Cs5KS6 (Amm2)

Cs5KS6 was derived from KS (P-62m) by replacing 83.3% of the K by Cs in an ordered pattern.

The geometry is from r2SCAN (VASP, 450 eV cutoff) under symmetry constraints. Single-point runs followed with the hybrid HSE06 (Quantum ESPRESSO). Values from PBEsol (VASP) follow a separate relaxation.

Computing times, on virtual CPUs of a shared Intel Xeon server
Method | k-points | One run
r2SCAN (VASP) | 4×4×5 | not given
r2SCAN (GPAW) | 4×4×5 | not given
PBEsol (VASP) | 4×4×5 | not given
TPSS (Quantum ESPRESSO) | 4×4×5 | 10 min on 2 CPUs
HSE06 (Quantum ESPRESSO) | 2×2×3 | 4.7 min on 8 CPUs
One run is the wall time to compute the 12-atom cell from scratch, at fixed geometry with those k-points, plus any analysis of its bands, orbitals and charges, which differs between methods.

The HSE06 k-mesh misses a band edge, which was reached by a step of 0.32 eV along the r2SCAN bands. The formation energy's elemental references include the S8 molecule.

The crystal is orthorhombic (Amm2). Its primitive cell in fractional coordinates:
a, b, c = 9.195, 9.195, 6.382 Å; α, β, γ = 90°, 90°, 120.95°
S 0.6688 0.3517 0.1659
S 0.6688 0.3517 0.8341
S 0.3517 0.6688 0.8341
S 0.3517 0.6688 0.1659
S 0.9837 0.9837 0.6656
S 0.9837 0.9837 0.3344
Cs 0.006 0.6371 0.5
Cs 0.3588 0.3588 0.5
Cs 0.6371 0.006 0.5
Cs 0.9971 0.2998 0
Cs 0.2998 0.9971 0
K 0.6928 0.6928 0

Cs has 6 S at 3.45 to 3.71 Å; K has 6 S at 3.21 to 3.39 Å.

Method | Band gap (eV) | Formation energy (eV/atom) | Volume per atom (Å³) | Harmonic-mean electron mass (m_e)
r2SCAN | 1.89 | −1.130 | 38.57 | 0.582
HSE06 | 2.60 | n/a | n/a | n/a
PBEsol | 1.52 | −0.983 | 36.82 | 0.567

In r2SCAN the gap is nearly direct; the valence edge is mainly S p; the conduction edge is mainly S p and S s.

At 0 K, the machine-learned potential PET-OMAD-S finds no imaginary vibration in a supercell of 24 atoms.